Relaxed structures: Zr2SiGeO8

One point defect at a time was put into Zr2SiGeO8: O vacancy (next to 1 Si); Zr vacancy (site 2 of 2); Ge-on-Zr antisite (site 2 of 2). The perfect cell has 24 atoms. Its lattice was held, and the atoms relaxed.

Zr2SiGeO8 (C2), relaxed in r2SCAN (VASP):
{"group": "C2", "cell": {"a": 6.805, "b": 10.563, "c": 4.812, "beta": 135.0}, "sites": [["Ge", "2a", 0, 0.0001, 0], ["O", "4c", 0.164, 0.6718, 0.9138], ["O", "4c", 0.1662, 0.0808, 0.4415], ["O", "4c", 0.2248, 0.4192, 0.891], ["O", "4c", 0.2499, 0.8281, 0.586], ["Si", "2b", 0, 0.75, 0.5], ["Zr", "2a", 0, 0.5, 0], ["Zr", "2b", 0, 0.25, 0.5]]}

Zr2SiGeO8 (started in C2), relaxed in PBEsol (VASP) (doubtful: it relaxed to a cell whose proportions differ from the given one's by over 8%):
{"group": "I-4", "cell": {"a": 4.805, "c": 10.503}, "sites": [["Ge", "2a", 0, 0, 0], ["O", "8g", 0.1658, 0.751, 0.3292], ["O", "8g", 0.168, 0.2752, 0.9181], ["Si", "2c", 0, 0.5, 0.25], ["Zr", "2b", 0, 0, 0.5], ["Zr", "2d", 0, 0.5, 0.75]]}

A neutral O vacancy (next to 1 Si) in Zr2SiGeO8 (C2), 24-atom cell, relaxed in r2SCAN (VASP):
23
Lattice="-2.406 -2.406 5.2813 2.406 2.406 5.2813 -4.812 4.812 0" pbc="T T T"
O -3.491 4.016 0.836
O -1.316 0.803 0.862
Si -4.807 2.412 2.639
Si -0.09 2.296 2.747
O -4.035 3.632 3.459
O -1.604 -1.039 4.421
O -3.145 1.108 4.386
O -1.602 3.751 4.431
O -3.228 5.903 4.433
Ge -2.403 -2.389 5.265
Zr -4.777 0.017 5.276
Ge -2.382 2.42 5.285
Zr -4.794 4.785 5.311
O -1.041 1.607 6.085
O -3.719 3.194 6.139
O -1.219 -0.806 7.124
O -3.619 0.788 7.091
O -1.215 4.019 7.083
O -3.612 5.595 7.1
Zr -4.81 2.408 7.916
Zr -0.037 2.378 7.897
O -1.624 1.209 8.729
O -3.188 3.628 8.76

A neutral O vacancy (next to 1 Si) in Zr2SiGeO8 (C2), 24-atom cell, relaxed in PBEsol (VASP) (doubtful: it relaxed to a cell whose proportions differ from the given one's by over 8%):
23
Lattice="-2.4026 -2.4026 5.2513 2.4026 2.4026 5.2513 -4.8053 4.8053 0" pbc="T T T"
O -3.486 4 0.843
O -1.31 0.812 0.875
Si -4.799 2.409 2.624
Si -0.099 2.282 2.743
O -4.022 3.634 3.451
O -3.149 1.107 4.349
O -1.596 -1.035 4.386
O -1.59 3.744 4.392
O -3.237 5.898 4.397
Ge -2.399 -2.386 5.237
Zr -4.767 0.015 5.247
Ge -2.379 2.417 5.255
Zr -4.789 4.777 5.281
O -1.034 1.6 6.053
O -3.713 3.199 6.116
O -3.617 0.797 7.039
O -1.208 4.003 7.031
O -1.213 -0.812 7.074
O -3.612 5.596 7.05
Zr -4.803 2.406 7.87
Zr -0.04 2.37 7.852
O -1.614 1.21 8.688
O -3.193 3.618 8.723

A neutral Zr vacancy (site 2 of 2) in Zr2SiGeO8 (C2), 24-atom cell, spin-polarized, relaxed in r2SCAN (VASP):
23
Lattice="-2.406 -2.406 5.2813 2.406 2.406 5.2813 -4.812 4.812 0" pbc="T T T"
Zr -2.406 2.406 0.022
Ge 0 0 0.077
O -1.291 0.834 0.898
O -3.521 3.978 0.898
Si -4.716 2.329 2.632
Si -0.096 2.483 2.632
O -1.142 1.563 3.501
O -3.67 3.249 3.501
O -1.564 -1.152 4.37
O -3.248 5.964 4.37
O -3.128 0.797 4.474
O -1.684 4.015 4.474
Ge -2.406 2.406 4.825
O -1.206 1.858 6.156
O -3.606 2.954 6.156
O -3.652 0.912 7.053
O -1.16 3.9 7.053
O -1.385 -0.874 7.223
O -3.427 5.686 7.223
Zr 0.046 2.309 7.903
Zr -4.858 2.503 7.903
O -1.662 1.175 8.781
O -3.15 3.637 8.781

A neutral Zr vacancy (site 2 of 2) in Zr2SiGeO8 (C2), 24-atom cell, spin-polarized, relaxed in PBEsol (VASP) (doubtful: it relaxed to a cell whose proportions differ from the given one's by over 8%):
23
Lattice="-2.4026 -2.4026 5.2513 2.4026 2.4026 5.2513 -4.8053 4.8053 0" pbc="T T T"
Zr -2.403 2.403 0.025
O -1.293 0.818 0.887
O -3.512 3.988 0.887
Zr -2.322 -0.098 2.644
Zr -2.484 4.903 2.644
O -1.12 1.545 3.492
O -3.685 3.26 3.492
O -1.523 -1.216 4.251
O -3.282 6.022 4.251
O -3.141 0.832 4.462
O -1.664 3.973 4.462
Ge -2.403 2.403 4.856
O -1.225 1.871 6.204
O -3.58 2.934 6.204
O -3.665 0.874 7.046
O -1.141 3.931 7.046
O -1.365 -0.85 7.101
O -3.44 5.656 7.101
Si -2.452 0.067 7.891
Si -2.353 4.738 7.891
O -1.649 1.226 8.728
O -3.157 3.579 8.728
Ge 0 0 10.488

A neutral Ge-on-Zr antisite (site 2 of 2) in Zr2SiGeO8 (C2), 24-atom cell, relaxed in r2SCAN (VASP):
24
Lattice="-2.406 -2.406 5.2813 2.406 2.406 5.2813 -4.812 4.812 0" pbc="T T T"
O -1.282 0.829 0.821
O -3.53 3.983 0.821
Zr -2.291 0.067 2.668
Zr -2.521 4.745 2.668
O -0.852 1.328 3.334
O -3.96 3.484 3.334
O -3.224 1.104 4.41
O -1.588 3.708 4.41
O -1.437 -0.961 4.542
O -3.375 5.773 4.542
Ge -2.406 2.406 5.299
Ge 0 0 5.652
O -0.994 1.541 6.064
O -3.818 3.271 6.064
O -3.519 0.933 7.03
O -1.293 3.879 7.03
O -1.14 -0.746 7.139
O -3.672 5.558 7.139
Si -2.38 0.082 7.898
Si -2.432 4.73 7.898
O -1.52 1.203 8.775
O -3.292 3.609 8.775
Ge 0 0 10.463
Zr -2.406 2.406 10.537

A neutral Ge-on-Zr antisite (site 2 of 2) in Zr2SiGeO8 (C2), 24-atom cell, relaxed in PBEsol (VASP) (doubtful: it relaxed to a cell whose proportions differ from the given one's by over 8%):
24
Lattice="-2.4026 -2.4026 5.2513 2.4026 2.4026 5.2513 -4.8053 4.8053 0" pbc="T T T"
O -1.28 0.834 0.827
O -3.526 3.971 0.827
Zr -2.296 0.063 2.646
Zr -2.509 4.743 2.646
O -0.863 1.321 3.34
O -3.942 3.484 3.34
O -3.232 1.099 4.373
O -1.573 3.706 4.373
O -1.434 -0.958 4.498
O -3.371 5.763 4.498
Ge -2.403 2.403 5.258
Ge 0 0 5.589
O -0.998 1.538 6.049
O -3.808 3.267 6.049
O -3.523 0.932 6.981
O -1.282 3.873 6.981
O -1.138 -0.761 7.092
O -3.667 5.566 7.092
Si -2.379 0.076 7.857
Si -2.426 4.729 7.857
O -1.506 1.202 8.738
O -3.299 3.603 8.738
Ge 0 0 10.398
Zr -2.403 2.403 10.484
